Relaxed structures: MnFe8

Films of MnFe8 with (110) faces were cut to different thicknesses. Each has the bulk's composition, and bare surfaces. The in-plane lattice was held at the bulk's, and all atoms relaxed.

The (110) surface of MnFe8 (I4/mmm), 5.9 Å film, spin-polarized, relaxed in PBEsol:
9
Lattice="6.0763 0 0 -0.6343 2.703 0 0 0 16.945" pbc="T T F"
Fe 3.837 0.9 6.504
Fe 1.605 1.802 6.504
Fe 0 0 6.562
Fe 1.917 0.45 8.473
Mn -0.317 1.351 8.473
Fe 3.525 2.253 8.473
Fe 0 0 10.383
Fe 3.837 0.9 10.441
Fe 1.605 1.802 10.441

The (110) surface of MnFe8 (I4/mmm), 17.7 Å film, spin-polarized, relaxed in PBEsol:
27
Lattice="6.0763 0 0 -0.6343 2.703 0 0 0 28.7763" pbc="T T F"
Fe 3.836 0.9 6.522
Fe 1.606 1.803 6.522
Fe 0 0 6.568
Fe 1.915 0.449 8.481
Mn -0.317 1.351 8.467
Fe 3.527 2.254 8.481
Fe 0 0 10.437
Fe 3.84 0.901 10.453
Fe 1.602 1.802 10.453
Fe 1.921 0.451 12.416
Fe -0.317 1.351 12.424
Fe 3.521 2.252 12.416
Mn 0 0 14.388
Fe 3.85 0.903 14.388
Fe 1.592 1.8 14.388
Fe 1.921 0.451 16.36
Fe -0.317 1.351 16.352
Fe 3.521 2.252 16.36
Fe 0 0 18.34
Fe 3.84 0.901 18.324
Fe 1.602 1.802 18.324
Fe 1.915 0.449 20.295
Mn -0.317 1.351 20.309
Fe 3.527 2.254 20.295
Fe 0 0 22.208
Fe 3.836 0.9 22.254
Fe 1.606 1.803 22.254
